Crystal record: In2B4P3Sb3 (P3m1)

This crystal was built from In2Al4P3Sb3 (P3m1; itself made from AlSb by substitution) by replacing Al by B.

VASP relaxed the cell in r2SCAN, with PBE PAW potentials (B, P, In_d, Sb), a 520 eV cutoff, Gaussian smearing of 0.1 eV. A copy was also relaxed with PBEsol (VASP) and the machine-learned potential PET-OMAD-S.

Computing times, on virtual CPUs of a shared Intel Xeon server
Method | k-points | One run
r2SCAN (VASP) | 9×9×2 | not given
r2SCAN (GPAW) | 9×9×2 | 2.1 min on 8 CPUs
PBEsol (VASP) | 9×9×2 | not given
LAK (VASP) | 9×9×2 | not given
HSE06 (VASP) | 10×10×2 | not given
PET-OMAD-S | n/a | under 1 s on 1 CPU
One run is the wall time to compute the 12-atom cell from scratch, at fixed geometry with those k-points, plus any analysis of its bands, orbitals and charges, which differs between methods. HSE06 (VASP) takes its exact exchange from every second k-point along each axis.

An atom moved by 1.3 Å as the cell relaxed, so its bonds may not be those that it was built with. The cell's proportions changed by 26% as it relaxed. A machine-learned potential finds that this structure, once disturbed, distorts and gains at least 45 meV per atom. The formation energy's elemental references include orthorhombic P. The density of states is a broadened average over interpolated bands, and can be 20% or more from the value at the Fermi level itself.

Formation energy (eV/atom): r2SCAN gives 0.126, PBEsol gives 0.160, PET-OMAD-S gives 0.140
Volume per atom (Å³): r2SCAN gives 19.22, PBEsol gives 18.47, PET-OMAD-S gives 18.34
Bulk modulus (GPa): PET-OMAD-S gives 72
Density of states within 0.4 eV of E_F (states/eV per atom): r2SCAN gives 0.17, PBEsol gives 0.21

It has no band gap in r2SCAN. It has none in HSE06 either.

At 0 K, PET-OMAD-S finds a vibration that is very soft or unstable. In r2SCAN it is unstable against its elements.

The crystal is trigonal, P3m1 (No. 156), with a = 3.491 Å, c = 21.847 Å. Its sites are B 1a (0, 0, 0.9706), 1b (1/3, 2/3, 0.0873), 1b (1/3, 2/3, 0.7070), 1c (2/3, 1/3, 0.8531); P 1b (1/3, 2/3, 0.9996), 1b (1/3, 2/3, 0.6205), 1a (0, 0, 0.8808); In 1c (2/3, 1/3, 0.2711), 1a (0, 0, 0.5540); Sb 1c (2/3, 1/3, 0.1312), 1a (0, 0, 0.4271), 1c (2/3, 1/3, 0.7478).